Computed properties of Ca2Zn2O2SeTe (P3m1)

This crystal was derived from Ba2Zn2O2SeTe (P3m1) by replacing Ba by Ca.

Structure relaxed by r2SCAN in our DFT code. Also run on that structure: the hybrid HSE06 (VASP).

Computing times, on virtual CPUs of a shared AMD EPYC server
Method | k-points | One run
r2SCAN (our DFT code) | 8×8×2 | 50 s on 1 CPU
r2SCAN+D4 (VASP) | 8×8×2 | not given
HSE06 (VASP) | 4×4×1 | not given
Hartree-Fock (VASP) | 4×4×1 | not given
One run is the wall time to compute the 8-atom cell from scratch, at fixed geometry with those k-points, plus any analysis of its bands, orbitals and charges, which differs between methods.

Spin-orbit coupling is left out of the properties listed below, though the crystal holds Te. For the thermal conductivity, force constants were fitted to randomly displaced supercells, with k-meshes of their own, for the phonons' Boltzmann equation with three-phonon, four-phonon and isotope scattering. The crystal is perfect, ordered and at its 0 K volume, and conduction and scattering by electrons are left out. With r2SCAN or PBEsol, half of about 90 measured crystals came within a fifth and nine in ten within a factor of 2, not counting the softest and most anharmonic, for which no value is given. A random alloy can conduct several times less than an ordered one, and tens of times less if its masses differ widely. A learned potential lacks long-range dipole forces, and is typically 10 to 25% from DFT.

The crystal is trigonal (P3m1). Its primitive cell in POSCAR format:
Ca2Zn2O2SeTe
1.0
3.9551 0 0
-1.9775 3.4252 0
0 0 11.8251
O Zn Se Te Ca
2 2 1 1 2
Direct
0.6667 0.3333 0.4332
0.6667 0.3333 0.9538
0.6667 0.3333 0.2724
0.6667 0.3333 0.7932
0.3333 0.6667 0.1923
0 0 0.6907
0 0 0.9979
0.3333 0.6667 0.4774

Property | Method and value
Band gap (eV) | r2SCAN gives 1.43, HSE06 gives 1.85
Formation energy (eV/atom) | r2SCAN gives −1.885
Volume per atom (Å³) | r2SCAN gives 20.02
Mean lattice thermal conductivity at 300 K (W/(m K)) | r2SCAN gives 4.28

In r2SCAN the gap is direct; the valence edge is mainly Te p; the conduction edge is mainly Ca s and Zn s. Hartree-Fock typically makes a semiconductor's gap 5.9 eV too wide. Hartree-Fock in the program VASP disagrees on the band gap, giving 7.74 eV. Local-orbital PBEsol+D3 in the program PySCF disagrees on the band gap, giving 0.62 eV.

At 0 K, r2SCAN finds no imaginary vibration at the zone centre.